Relaxed structures: Ba2BiTaO6

One point defect at a time was put into Ba2BiTaO6: O vacancy (5-fold site); Ba vacancy; Cu interstitial. The perfect cell has 30 atoms. Its lattice was held, and the atoms relaxed.

A neutral O vacancy (5-fold site) in Ba2BiTaO6 (I4/m), 30-atom cell, relaxed in PBE (Quantum ESPRESSO):
29
Lattice="-6.081 0 0 0 -6.081 0 3.0405 -3.0405 13.1118" pbc="T T T"
Bi -3.04 -3.04 0.01
O -1.582 -4.917 0.153
O -4.917 -4.499 0.153
O -1.164 -1.582 0.153
O -4.499 -1.164 0.153
Ba -3.04 -6.081 2.17
Ba 0 -3.04 2.17
O -3.04 -3.04 2.326
Bi 0 -6.081 4.097
O -4.101 -4.736 4.31
O -1.345 -4.101 4.31
Ta -3.04 -3.04 4.296
O -4.736 -1.98 4.31
O -1.98 -1.345 4.31
Ba -3.04 -6.081 6.437
O -3.04 -3.04 6.373
Ba 0 -3.04 6.437
O 0 -6.081 6.86
Bi -3.04 -3.04 8.637
Ta 0 -6.081 8.745
O -1.129 -7.761 8.839
O 1.68 -7.21 8.839
O -1.68 -4.952 8.839
O 1.129 -4.401 8.839
Ba -3.04 -6.081 10.846
O 0 -6.081 10.844
Ba 0 -3.04 10.846
O -3.04 -3.04 11.125
Ta -3.04 -3.04 13.017

A neutral Ba vacancy in Ba2BiTaO6 (I4/m), 30-atom cell, relaxed in PBE (Quantum ESPRESSO):
29
Lattice="-6.081 0 0 0 -6.081 0 3.0405 -3.0405 13.1118" pbc="T T T"
Ta -0.028 -0.035 0.079
O -0.082 -6.218 1.941
Ba -3.052 -5.975 2.198
O -3.036 -2.744 2.465
Ta -3.049 -2.974 4.318
Bi -0.016 -6.046 4.398
O -4.38 -4.475 4.493
O -1.699 -4.459 4.534
O -4.42 -1.628 4.787
O -1.685 -1.62 4.808
Ba -3.059 -6.062 6.539
Ba -0.013 -3.037 6.46
O -3.089 -3.266 6.738
O 0.014 -5.888 6.77
O -1.447 -7.531 8.587
O 1.424 -7.527 8.636
Ta -0.018 -6.075 8.755
Bi -3.057 -3.04 8.753
O -1.463 -4.651 8.876
O 1.435 -4.65 8.924
O -0.048 -6.244 10.746
O -3.009 -2.833 10.77
Ba -3.06 -6.096 11.042
Ba -0.025 -3.019 10.978
O 1.604 -4.439 12.722
O -1.652 -4.45 12.76
O 1.592 -7.811 12.921
O -1.607 -7.834 12.986
Bi -0.024 -6.047 13.105
